PbSi3Sn4 (Cm)

PbSi3Sn4 was built from SiSn (Cm; itself made from Si by substitution) by replacing 25% of the Si by Pb in an ordered pattern.

PBEsol: plane-wave DFT (VASP), gave the structure
PET-OMat-S: machine-learned potential, relaxed for itself

Computing times, on virtual CPUs of a shared server
Method | k-points | One run
PBEsol (VASP) | 9×9×5 | 3.1 min on 16 CPUs
PET-OMat-S | n/a | under 1 s on 1 CPU
One run is the wall time to compute the 8-atom cell from scratch, at fixed geometry with those k-points, plus any analysis of its bands, orbitals and charges, which differs between methods.

The crystal is monoclinic (Cm). Its primitive cell in POSCAR format:
PbSi3Sn4
1.0
-6.3037 -4.1774 -0.0181
-7.5622 0.0016 -0.0181
1.2636 0.3805 -7.4491
Pb Si Sn
1 3 4
Direct
0.3103 0.3103 0.4524
0.8768 0.8768 0.63
0.6235 0.6235 0.8694
0.1232 0.1232 0.3806
0.8055 0.8055 0.9175
0.3768 0.3768 0.1205
0.06 0.06 0.6896
0.5738 0.5738 0.1899

At 0 K, PET-OMat-S finds no imaginary vibration in a supercell of 64 atoms. In PBEsol it is unstable against its elements.

Property | PBEsol | PET-OMat-S
Formation energy (eV/atom) | 0.202 | 0.210
Volume per atom (Å³) | 29.44 | 30.82
Bulk modulus (GPa) | n/a | 44

It has no band gap in PBEsol.